Relaxed structures: TaMoS2Se2

One point defect at a time was put into TaMoS2Se2: S vacancy; Ta vacancy; Se-on-Ta antisite. The perfect cell has 24 atoms. Its lattice was held, and the atoms relaxed.

A neutral Ta vacancy in TaMoS2Se2 (P-6m2), 24-atom cell, relaxed in PBE+D3(BJ):
{"group": "P-6m2", "cell": {"a": 6.58, "c": 12.313}, "sites": [["Mo", "1d", "1/3", "2/3", 0.5], ["Mo", "3k", 0.3334, 0.1667, 0.5], ["S", "2h", "1/3", "2/3", 0.1239], ["S", "6n", 0.3421, 0.1711, 0.1279], ["Se", "2g", 0, 0, 0.3645], ["Se", "6n", 0.0005, 0.5002, 0.3646], ["Ta", "3j", 0.5068, 0.0136, 0]]}

A neutral Se-on-Ta antisite in TaMoS2Se2 (P-6m2), 24-atom cell, relaxed in PBE+D3(BJ):
{"group": "Amm2", "cell": {"a": 12.313, "b": 6.58, "c": 11.396}, "sites": [["Mo", "2b", 0.5, 0, 0.3346], ["Mo", "2b", 0.5, 0, 0.8344], ["Mo", "4e", 0.5, 0.2496, 0.0841], ["S", "4c", 0.1253, 0, 0.8341], ["S", "4c", 0.1302, 0, 0.3463], ["S", "8f", 0.1331, 0.2359, 0.5857], ["Se", "2a", 0, 0, 0.1125], ["Se", "4c", 0.3646, 0, 0.168], ["Se", "4c", 0.365, 0, 0.6677], ["Se", "8f", 0.3645, 0.2499, 0.9174], ["Ta", "2a", 0, 0, 0.6638], ["Ta", "4d", 0, 0.2412, 0.421]]}
